Relaxed structures: BaAg2InSn

Films of BaAg2InSn were cut with (010) or (100) faces. Each has the bulk's composition, and bare surfaces. Indices refer to the conventional cell of the ordered crystal (Imm2). On the tetragonal axes of the simpler crystal in which Ag and In aren't told apart, (010) is of the type {100} and (100) is of the type {100}. The in-plane lattice was held at the bulk's, and all atoms relaxed.

BaAg2InSn (Imm2), relaxed in PBEsol (GPAW):
{"group": "Imm2", "cell": {"a": 4.684, "b": 4.773, "c": 11.638}, "sites": [["Ag", "2a", 0, 0, 0.6219], ["Ag", "2b", 0, 0.5, 0.2607], ["Ba", "2a", 0, 0, 0.0003], ["In", "2b", 0, 0.5, 0.7397], ["Sn", "2a", 0, 0, 0.3872]]}

The (010) surface of BaAg2InSn (Imm2), 9.6 Å film, relaxed in r2SCAN (VASP):
20
Lattice="11.8123 0 0 0 4.7319 0 0 0 20.1635" pbc="T T F"
In 3.136 0 6.23
Ba 5.719 2.366 6.446
Sn 1.615 2.366 6.519
Ag 10.636 2.366 6.641
Ag 9.051 0 6.925
Ba 0.083 0 8.844
Sn 6.948 0 8.753
In 8.817 2.366 8.797
Ag 4.208 0 8.871
Ag 2.708 2.366 9.133
Ag 8.614 0 11.03
Ba 5.989 2.366 11.319
Ag 10.115 2.366 11.292
In 2.911 0 11.366
Sn 1.042 2.366 11.411
Ag 3.145 2.366 13.239
Ag 4.729 0 13.522
Sn 7.521 0 13.644
Ba 11.625 0 13.717
In 9.042 2.366 13.933

The (010) surface of BaAg2InSn (Imm2), 9.6 Å film, relaxed in PBEsol (GPAW):
20
Lattice="11.6305 0 0 0 4.6848 0 0 0 20.1635" pbc="T T F"
In 3.091 0 6.323
Sn 1.556 2.342 6.511
Ba 5.666 2.342 6.533
Ag 10.431 2.342 6.657
Ag 8.875 0 6.97
Ba 0.069 0 8.828
Sn 6.857 0 8.844
In 8.697 2.342 8.842
Ag 4.173 0 8.883
Ag 2.692 2.342 9.082
Ag 8.507 0 11.081
In 2.882 0 11.321
Sn 1.042 2.342 11.32
Ba 5.884 2.342 11.336
Ag 9.988 2.342 11.28
Ag 3.06 2.342 13.193
Ag 4.616 0 13.507
Ba 11.481 0 13.63
Sn 7.371 0 13.653
In 8.906 2.342 13.84

The (100) surface of BaAg2InSn (Imm2), 9.4 Å film, relaxed in r2SCAN (VASP):
20
Lattice="4.8562 0 0 0 11.8123 0 0 0 20.0223" pbc="T T F"
Ba 2.428 5.309 6.524
Ag 0 2.85 6.554
Sn 2.428 1.774 6.719
Ag 2.428 10.818 6.779
In 0 9.284 6.867
Sn 0 6.847 8.388
Ag 2.428 8.562 8.485
Ba 0 0.313 8.957
Ag 0 4.212 9.116
In 2.428 2.952 9.511
In 0 8.858 10.512
Ag 2.428 10.118 10.906
Ba 2.428 6.219 11.065
Ag 0 2.655 11.537
Sn 2.428 0.941 11.635
In 2.428 3.378 13.156
Ag 0 4.912 13.243
Sn 0 7.68 13.304
Ag 2.428 8.756 13.468
Ba 0 11.215 13.498

The (100) surface of BaAg2InSn (Imm2), 9.4 Å film, relaxed in PBEsol (GPAW):
20
Lattice="4.7749 0 0 0 11.6305 0 0 0 20.0223" pbc="T T F"
Ba 2.387 5.234 6.548
Ag 0 2.845 6.611
Sn 2.387 1.729 6.717
Ag 2.387 10.645 6.824
In 0 9.154 6.909
Sn 0 6.735 8.415
Ag 2.387 8.416 8.505
Ba 0 0.3 8.971
Ag 0 4.147 9.127
In 2.387 2.903 9.486
In 0 8.718 10.537
Ag 2.387 9.962 10.895
Ba 2.387 6.115 11.052
Ag 0 2.601 11.517
Sn 2.387 0.92 11.607
In 2.387 3.339 13.113
Ag 0 4.83 13.198
Sn 0 7.545 13.306
Ag 2.387 8.66 13.412
Ba 0 11.049 13.474
